Relaxed structures: BeMgO2

One point defect at a time was put into BeMgO2: O vacancy (next to 3 Be and 1 Mg); Be-on-Mg antisite. The perfect cell has 36 atoms. Its lattice was held, and the atoms relaxed.

A neutral O vacancy (next to 3 Be and 1 Mg) in BeMgO2 (P3m1), 36-atom cell, relaxed in PBE (VASP):
{"group": "R3m", "cell": {"a": 9.094, "c": 14.536}, "sites": [["Be", "9b", 0.0764, 0.5382, 0.6069], ["Be", "9b", 0.1083, 0.2166, 0.2721], ["Be", "9b", 0.1097, 0.2194, 0.6067], ["Mg", "3a", 0, 0, 0.0958], ["Mg", "3a", 0, 0, 0.4462], ["Mg", "3a", 0, 0, 0.7875], ["Mg", "18c", 0.0011, 0.3358, 0.7795], ["O", "3a", 0, 0, 0.3107], ["O", "3a", 0, 0, 0.6468], ["O", "9b", 0.1076, 0.5538, 0.4993], ["O", "9b", 0.1083, 0.2166, 0.1628], ["O", "9b", 0.1111, 0.2222, 0.4982], ["O", "18c", 0.003, 0.3266, 0.3094]]}

A neutral Be-on-Mg antisite in BeMgO2 (P3m1), 36-atom cell, relaxed in PBE (VASP):
{"group": "R3m", "cell": {"a": 9.094, "c": 14.536}, "sites": [["Be", "3a", 0, 0, 0.1177], ["Be", "9b", 0.1067, 0.2133, 0.2715], ["Be", "9b", 0.1105, 0.5553, 0.272], ["Be", "9b", 0.1107, 0.2215, 0.9429], ["Mg", "3a", 0, 0, 0.4469], ["Mg", "3a", 0, 0, 0.7779], ["Mg", "18c", 0.0058, 0.3377, 0.7799], ["O", "3a", 0, 0, 0.311], ["O", "3a", 0, 0, 0.6412], ["O", "3a", 0, 0, 0.9912], ["O", "9b", 0.0985, 0.197, 0.1587], ["O", "9b", 0.1092, 0.5546, 0.1621], ["O", "9b", 0.1096, 0.2193, 0.8325], ["O", "18c", 0.0011, 0.3317, 0.3085]]}
